Relaxed structures: Ni3Au3InSn

In Ni3Au3InSn, every Au atom was replaced by Cu or Pd. Each began in the structure of Ni3Au3InSn, and the atoms and the lattice relaxed within its symmetry.

Ni3Au3InSn (Pmm2), spin-polarized, unstable to distortion according to a learned potential, relaxed in r2SCAN (VASP):
{"group": "Pmm2", "cell": {"a": 2.963, "b": 7.533, "c": 6.143}, "sites": [["Au", "1b", 0, 0.5, 0.0783], ["Au", "2h", 0.5, 0.3006, 0.7642], ["In", "1c", 0.5, 0, 0.5174], ["Ni", "1d", 0.5, 0.5, 0.425], ["Ni", "2g", 0, 0.25, 0.3692], ["Sn", "1a", 0, 0, 0.0459]]}

Ni3Cu3InSn (Pmm2), spin-polarized, unstable to distortion according to a learned potential, relaxed in r2SCAN (VASP):
{"group": "Pmm2", "cell": {"a": 2.978, "b": 7.407, "c": 5.426}, "sites": [["Cu", "1b", 0, 0.5, 0.0477], ["Cu", "2h", 0.5, 0.3266, 0.7682], ["In", "1c", 0.5, 0, 0.5564], ["Ni", "1d", 0.5, 0.5, 0.3948], ["Ni", "2g", 0, 0.2541, 0.3764], ["Sn", "1a", 0, 0, 0.0454]]}

Ni3Cu3InSn (Pmm2), spin-polarized, unstable to distortion according to a learned potential, relaxed in PBEsol (VASP):
{"group": "Pmm2", "cell": {"a": 2.947, "b": 7.441, "c": 5.295}, "sites": [["Cu", "1b", 0, 0.5, 0.0503], ["Cu", "2h", 0.5, 0.3155, 0.7819], ["In", "1c", 0.5, 0, 0.5401], ["Ni", "1d", 0.5, 0.5, 0.4123], ["Ni", "2g", 0, 0.2543, 0.3679], ["Sn", "1a", 0, 0, 0.0311]]}

Ni3Pd3InSn (Pmm2), spin-polarized, unstable to distortion according to a learned potential, relaxed in r2SCAN (VASP):
{"group": "Pmm2", "cell": {"a": 2.912, "b": 7.528, "c": 5.783}, "sites": [["In", "1c", 0.5, 0, 0.5042], ["Ni", "1d", 0.5, 0.5, 0.4498], ["Ni", "2g", 0, 0.258, 0.3621], ["Pd", "1b", 0, 0.5, 0.0718], ["Pd", "2h", 0.5, 0.2788, 0.786], ["Sn", "1a", 0, 0, 0.0114]]}

Ni3Pd3InSn (Pmm2), spin-polarized, unstable to distortion according to a learned potential, relaxed in PBEsol (VASP):
{"group": "Pmm2", "cell": {"a": 2.856, "b": 7.532, "c": 5.711}, "sites": [["In", "1c", 0.5, 0, 0.5056], ["Ni", "1d", 0.5, 0.5, 0.4531], ["Ni", "2g", 0, 0.2566, 0.3601], ["Pd", "1b", 0, 0.5, 0.0694], ["Pd", "2h", 0.5, 0.2791, 0.7854], ["Sn", "1a", 0, 0, 0.0142]]}

Ni3Cu3InSn (Pmm2), held on the lattice of Ni3Au3InSn, spin-polarized, relaxed in r2SCAN (VASP):
{"group": "Pmm2", "cell": {"a": 2.963, "b": 7.535, "c": 6.143}, "sites": [["Cu", "1b", 0, 0.5, 0.0174], ["Cu", "2h", 0.5, 0.3448, 0.7216], ["In", "1c", 0.5, 0, 0.6048], ["Ni", "1d", 0.5, 0.5, 0.3398], ["Ni", "2g", 0, 0.2552, 0.4077], ["Sn", "1a", 0, 0, 0.1128]]}

Ni3Cu3InSn (Pmm2), held on the lattice of Ni3Au3InSn, spin-polarized, relaxed in PBEsol (VASP):
{"group": "Pmm2", "cell": {"a": 2.917, "b": 7.567, "c": 6.03}, "sites": [["Cu", "1b", 0, 0.5, 0.0276], ["Cu", "2h", 0.5, 0.3431, 0.7265], ["In", "1c", 0.5, 0, 0.5984], ["Ni", "1d", 0.5, 0.5, 0.355], ["Ni", "2g", 0, 0.2515, 0.4007], ["Sn", "1a", 0, 0, 0.0979]]}
